Relaxed structures: NbSe2

In NbSe2, one Se atom in 32 (site 1 of 2) was replaced by S, Cl or Bi. All runs used one cell of 48 atoms, in which the atoms and the lattice relaxed.

S substituting for Se (site 1 of 2) in NbSe2 (R3m), 1 in 32, relaxed in r2SCAN+D3(BJ):
{"group": "R3m", "cell": {"a": 13.817, "c": 19.146}, "sites": [["Nb", "3a", 0, 0, 0.7522], ["Nb", "9b", 0.0808, 0.1616, 0.4174], ["Nb", "9b", 0.1599, 0.0799, 0.0841], ["Nb", "9b", 0.1694, 0.3388, 0.0841], ["Nb", "18c", 0.0808, 0.4091, 0.4183], ["S", "3a", 0, 0, 0.4966], ["Se", "3a", 0, 0, 0.327], ["Se", "9b", 0.0004, 0.5002, 0.3335], ["Se", "9b", 0.085, 0.1699, 0.9969], ["Se", "9b", 0.0851, 0.1701, 0.1706], ["Se", "9b", 0.1663, 0.0832, 0.6654], ["Se", "9b", 0.1667, 0.3334, 0.8354], ["Se", "9b", 0.1672, 0.0836, 0.8377], ["Se", "18c", 0.0002, 0.2472, 0.5058], ["Se", "18c", 0.0006, 0.249, 0.3292]]}

S substituting for Se (site 1 of 2) in NbSe2 (R3m), 1 in 32, relaxed in rVV10:
{"group": "R3m", "cell": {"a": 14.023, "c": 19.209}, "sites": [["Nb", "3a", 0, 0, 0.0012], ["Nb", "9b", 0.0794, 0.1588, 0.6678], ["Nb", "9b", 0.1683, 0.3366, 0.3344], ["Nb", "9b", 0.1724, 0.0862, 0.3346], ["Nb", "18c", 0.0029, 0.2509, 0.0013], ["S", "3a", 0, 0, 0.7488], ["Se", "3a", 0, 0, 0.5747], ["Se", "9b", 0.0007, 0.5003, 0.7578], ["Se", "9b", 0.0007, 0.5004, 0.5777], ["Se", "9b", 0.0833, 0.1667, 0.2477], ["Se", "9b", 0.0835, 0.167, 0.4207], ["Se", "9b", 0.1668, 0.0834, 0.9131], ["Se", "9b", 0.1668, 0.0834, 0.0889], ["Se", "18c", 0.0013, 0.2498, 0.755], ["Se", "18c", 0.0013, 0.2506, 0.5802]]}

S substituting for Se (site 1 of 2) in NbSe2 (R3m), 1 in 32, relaxed in HSE06+D3(BJ):
{"group": "R3m", "cell": {"a": 13.535, "c": 18.342}, "sites": [["Nb", "3a", 0, 0, 0.7534], ["Nb", "9b", 0.0801, 0.1602, 0.4174], ["Nb", "9b", 0.1603, 0.0802, 0.0839], ["Nb", "9b", 0.1707, 0.3415, 0.0839], ["Nb", "18c", 0.0801, 0.4062, 0.4185], ["S", "3a", 0, 0, 0.5011], ["Se", "3a", 0, 0, 0.3226], ["Se", "9b", 0.0003, 0.5001, 0.5049], ["Se", "9b", 0.0011, 0.5005, 0.3306], ["Se", "9b", 0.0855, 0.171, 0.9932], ["Se", "9b", 0.0857, 0.1715, 0.1734], ["Se", "9b", 0.166, 0.083, 0.6624], ["Se", "9b", 0.1679, 0.0839, 0.8417], ["Se", "18c", 0.0004, 0.2466, 0.5105], ["Se", "18c", 0.0008, 0.2488, 0.3244]]}

Cl substituting for Se (site 1 of 2) in NbSe2 (R3m), 1 in 32, relaxed in r2SCAN+D3(BJ):
{"group": "R3m", "cell": {"a": 13.826, "c": 19.178}, "sites": [["Cl", "3a", 0, 0, 0.7477], ["Nb", "3a", 0, 0, 0.0016], ["Nb", "9b", 0.0866, 0.1733, 0.6664], ["Nb", "9b", 0.1604, 0.0802, 0.3344], ["Nb", "9b", 0.168, 0.336, 0.3341], ["Nb", "18c", 0.0867, 0.4121, 0.668], ["Se", "3a", 0, 0, 0.5837], ["Se", "9b", 0.0003, 0.5001, 0.7511], ["Se", "9b", 0.0003, 0.5002, 0.5843], ["Se", "9b", 0.0844, 0.1687, 0.247], ["Se", "9b", 0.0846, 0.1691, 0.4212], ["Se", "9b", 0.1653, 0.0827, 0.9137], ["Se", "9b", 0.1655, 0.0828, 0.0887], ["Se", "18c", 0.0837, 0.4168, 0.2461], ["Se", "18c", 0.085, 0.4178, 0.4217]]}

Cl substituting for Se (site 1 of 2) in NbSe2 (R3m), 1 in 32, relaxed in rVV10:
{"group": "R3m", "cell": {"a": 14.016, "c": 19.314}, "sites": [["Cl", "3a", 0, 0, 0.4983], ["Nb", "3a", 0, 0, 0.7516], ["Nb", "9b", 0.0866, 0.1731, 0.4163], ["Nb", "9b", 0.1615, 0.0807, 0.0844], ["Nb", "9b", 0.1679, 0.3358, 0.0842], ["Nb", "18c", 0.0868, 0.4127, 0.4181], ["Se", "3a", 0, 0, 0.3325], ["Se", "9b", 0.0004, 0.5002, 0.5023], ["Se", "9b", 0.0005, 0.5002, 0.3332], ["Se", "9b", 0.0842, 0.1684, 0.996], ["Se", "9b", 0.0844, 0.1687, 0.1723], ["Se", "9b", 0.1656, 0.0828, 0.6625], ["Se", "9b", 0.1657, 0.0828, 0.8399], ["Se", "18c", 0.0836, 0.4167, 0.9951], ["Se", "18c", 0.0849, 0.4179, 0.1727]]}

Cl substituting for Se (site 1 of 2) in NbSe2 (R3m), 1 in 32, relaxed in HSE06+D3(BJ):
{"group": "R3m", "cell": {"a": 13.554, "c": 18.366}, "sites": [["Cl", "3a", 0, 0, 0.7501], ["Nb", "3a", 0, 0, 0.0017], ["Nb", "9b", 0.086, 0.1721, 0.6663], ["Nb", "9b", 0.1599, 0.08, 0.3347], ["Nb", "9b", 0.1685, 0.3371, 0.3343], ["Nb", "18c", 0.0867, 0.4107, 0.6682], ["Se", "3a", 0, 0, 0.5789], ["Se", "9b", 0.0001, 0.5, 0.7541], ["Se", "9b", 0.0001, 0.5, 0.5814], ["Se", "9b", 0.0848, 0.1695, 0.2433], ["Se", "9b", 0.085, 0.1701, 0.425], ["Se", "9b", 0.1651, 0.0825, 0.0927], ["Se", "9b", 0.1653, 0.0827, 0.9098], ["Se", "18c", 0.084, 0.417, 0.242], ["Se", "18c", 0.0852, 0.4182, 0.4258]]}

Bi substituting for Se (site 1 of 2) in NbSe2 (R3m), 1 in 32, relaxed in r2SCAN+D3(BJ):
{"group": "R3m", "cell": {"a": 13.776, "c": 19.386}, "sites": [["Bi", "3a", 0, 0, 0.782], ["Nb", "3a", 0, 0, 0.0067], ["Nb", "9b", 0.0813, 0.1626, 0.6601], ["Nb", "9b", 0.1582, 0.0791, 0.334], ["Nb", "9b", 0.1695, 0.339, 0.3318], ["Nb", "18c", 0.0794, 0.4079, 0.6689], ["Se", "3a", 0, 0, 0.5738], ["Se", "9b", 0.0002, 0.5001, 0.5853], ["Se", "9b", 0.0842, 0.1684, 0.2469], ["Se", "9b", 0.0856, 0.1712, 0.4197], ["Se", "9b", 0.1661, 0.083, 0.9198], ["Se", "9b", 0.1672, 0.3345, 0.0849], ["Se", "9b", 0.1697, 0.0849, 0.0884], ["Se", "18c", 0.0008, 0.2507, 0.5773], ["Se", "18c", 0.0907, 0.4229, 0.4198]]}

Bi substituting for Se (site 1 of 2) in NbSe2 (R3m), 1 in 32, relaxed in rVV10:
{"group": "R3m", "cell": {"a": 13.972, "c": 19.545}, "sites": [["Bi", "3a", 0, 0, 0.7829], ["Nb", "3a", 0, 0, 0.007], ["Nb", "9b", 0.0816, 0.1632, 0.6601], ["Nb", "9b", 0.1591, 0.0795, 0.3339], ["Nb", "9b", 0.1692, 0.3385, 0.3319], ["Nb", "18c", 0.0795, 0.4086, 0.6689], ["Se", "3a", 0, 0, 0.573], ["Se", "9b", 0.0002, 0.5001, 0.5841], ["Se", "9b", 0.084, 0.1681, 0.2459], ["Se", "9b", 0.0852, 0.1705, 0.4205], ["Se", "9b", 0.1663, 0.0832, 0.919], ["Se", "9b", 0.1672, 0.3344, 0.086], ["Se", "9b", 0.17, 0.085, 0.0895], ["Se", "18c", 0.0006, 0.2506, 0.5765], ["Se", "18c", 0.0901, 0.4222, 0.4206]]}

Bi substituting for Se (site 1 of 2) in NbSe2 (R3m), 1 in 32, relaxed in HSE06+D3(BJ):
{"group": "R3m", "cell": {"a": 13.487, "c": 18.591}, "sites": [["Bi", "3a", 0, 0, 0.5358], ["Nb", "3a", 0, 0, 0.7595], ["Nb", "9b", 0.0813, 0.1626, 0.4097], ["Nb", "9b", 0.157, 0.0785, 0.0835], ["Nb", "9b", 0.1701, 0.3402, 0.0814], ["Nb", "18c", 0.0773, 0.4054, 0.4191], ["Se", "3a", 0, 0, 0.3191], ["Se", "9b", 0.0006, 0.5003, 0.332], ["Se", "9b", 0.0846, 0.1693, 0.9925], ["Se", "9b", 0.0857, 0.1713, 0.1728], ["Se", "9b", 0.1664, 0.0832, 0.6681], ["Se", "9b", 0.1674, 0.3347, 0.838], ["Se", "9b", 0.1714, 0.0857, 0.8424], ["Se", "18c", 0.0009, 0.2503, 0.3226], ["Se", "18c", 0.0913, 0.4233, 0.1743]]}
